Crystal record: HfTiSi4 (Amm2)

The starting structure is that of TiSi2 (Cmcm), with half of the Ti replaced by Hf in one ordered arrangement.

Method
Structure relaxed by PBE in the program VASP. Relaxed separately: the machine-learned potential PET-OMAD-S.

Computing times, on virtual CPUs of a shared server
Method | k-points | One run
PBE (VASP) | 11×11×11 | 3.1 min on 2 CPUs
r2SCAN (VASP) | 11×11×11 | 8.1 min on 2 CPUs
PET-OMAD-S | n/a | under 1 s on 1 CPU
One run is the wall time to compute the 6-atom cell from scratch, at fixed geometry with those k-points, plus any analysis of its bands, orbitals and charges, which differs between methods.

The density of states is a broadened average over interpolated bands, and can be 20% or more from the value at the Fermi level itself.

Properties
Formation energy (eV/atom): PBE gives −0.557, PET-OMAD-S gives −0.662
Bulk modulus (GPa): PET-OMAD-S gives 133
Density of states within 0.4 eV of E_F (states/eV per atom): PBE gives 0.28

Stability
At 0 K, PET-OMAD-S finds no imaginary vibration in a supercell of 24 atoms.

Structure
The crystal is orthorhombic (Amm2). Its primitive cell in POSCAR format:
HfTiSi4
1.0
0 -3.6125 0
3.6165 0 0
0 1.8062 7.0648
Si Ti Hf
4 1 1
Direct
0.4362 0.5 0.8724
0.5487 0 0.0974
0.756 0.5 0.512
0.256 0 0.5119
0.897 0 0.7941
0.1061 0.5 0.2122